Crystal record: CdHg2BeS4 (Cm)

This crystal was derived from CdHg2ZnTe4 (Cm; itself made from CdTe by substitution) by replacing Te by S, then replacing Zn by Be.

We optimised the atoms and lattice with plane-wave HSE06, keeping the symmetry. For comparison we relaxed it with r2SCAN and the machine-learned potential MACE-MPA-0.

Computing times, on virtual CPUs of a shared AMD EPYC server
Method | k-points | One run
HSE06 | 10×10×6 | 94 s on 16 CPUs
r2SCAN | 10×10×6 | 4.6 min on 1 CPU
r2SCAN+rVV10 | 10×10×6 | 90 s on 2 CPUs
MACE-MPA-0 | n/a | under 1 s on 1 CPU
One run is the wall time to compute the 8-atom cell from scratch, at fixed geometry with those k-points, plus any analysis of its bands, orbitals and charges, which differs between methods.

Spin-orbit coupling is left out of the properties listed below, though the crystal holds Hg. The formation energy's elemental references include the S8 molecule.

data_CdHg2BeS4
_symmetry_space_group_name_H-M 'Cm'
_symmetry_Int_Tables_number 8
_cell_length_a 13.271
_cell_length_b 3.946
_cell_length_c 6.93
_cell_angle_alpha 90
_cell_angle_beta 98.86
_cell_angle_gamma 90
loop_
_atom_site_label
_atom_site_fract_x
_atom_site_fract_y
_atom_site_fract_z
Be1 0.9995 0 0.9937
Cd1 0.2558 0 0.7673
S1 0.3072 0 0.4362
S2 0.8406 0 0.9481
S3 0.0623 0 0.7297
S4 0.5465 0 0.1465
Hg1 0.5007 0 0.4974
Hg2 0.7373 0 0.2312

Be has 4 S at 2.08 to 2.28 Å; Cd has 4 S at 2.49 to 2.54 Å; Hg has 4 S at 2.51 to 2.60 Å.

At 0 K, MACE-MPA-0 finds no imaginary vibration in a supercell of 64 atoms.

Property | Method and value
Band gap (eV) | HSE06 gives 1.56, r2SCAN gives 0.96
Formation energy (eV/atom) | HSE06 gives −0.548, r2SCAN gives −0.567, MACE-MPA-0 gives −0.426
Volume per atom (Å³) | HSE06 gives 22.41, r2SCAN gives 22.44, MACE-MPA-0 gives 23.01
Bulk modulus (GPa) | MACE-MPA-0 gives 54
Harmonic-mean electron mass (m_e) | r2SCAN gives 0.147
Harmonic-mean hole mass (m_e) | r2SCAN gives 0.31

In HSE06 the gap is direct.